Relaxed structures: In2BAs3

Biaxial strain was applied to In2BAs3 in the (0001) plane. Positive strain is tensile. Indices refer to the conventional cell of the ordered crystal (P3m1). The atoms and the rest of the lattice relaxed, so that the only stress is the imposed one.

In2BAs3 (P3m1), +1% biaxial strain in the (0001) plane, relaxed in PBE (VASP):
{"group": "P3m1", "cell": {"a": 4.109, "c": 10.121}, "sites": [["As", "1a", 0, 0, 0.005], ["As", "1b", "1/3", "2/3", 0.3712], ["As", "1c", "2/3", "1/3", 0.6354], ["B", "1b", "1/3", "2/3", 0.5747], ["In", "1a", 0, 0, 0.265], ["In", "1c", "2/3", "1/3", 0.8988]]}

In2BAs3 (P3m1), +2% biaxial strain in the (0001) plane, relaxed in PBE (VASP):
{"group": "P3m1", "cell": {"a": 4.15, "c": 10.072}, "sites": [["As", "1a", 0, 0, 0.0042], ["As", "1b", "1/3", "2/3", 0.3702], ["As", "1c", "2/3", "1/3", 0.6352], ["B", "1b", "1/3", "2/3", 0.5746], ["In", "1a", 0, 0, 0.2658], ["In", "1c", "2/3", "1/3", 0.9]]}

In2BAs3 (P3m1), +3% biaxial strain in the (0001) plane, relaxed in PBE (VASP):
{"group": "P3m1", "cell": {"a": 4.19, "c": 10.023}, "sites": [["As", "1a", 0, 0, 0.0034], ["As", "1b", "1/3", "2/3", 0.3692], ["As", "1c", "2/3", "1/3", 0.635], ["B", "1b", "1/3", "2/3", 0.5744], ["In", "1a", 0, 0, 0.2667], ["In", "1c", "2/3", "1/3", 0.9013]]}

In2BAs3 (P3m1), +3% biaxial strain in the (0001) plane, other dimensions held, relaxed in PBE (VASP):
{"group": "P3m1", "cell": {"a": 4.19, "c": 10.171}, "sites": [["As", "1a", 0, 0, 0.0042], ["As", "1b", "1/3", "2/3", 0.37], ["As", "1c", "2/3", "1/3", 0.6355], ["B", "1b", "1/3", "2/3", 0.5734], ["In", "1a", 0, 0, 0.2662], ["In", "1c", "2/3", "1/3", 0.9007]]}
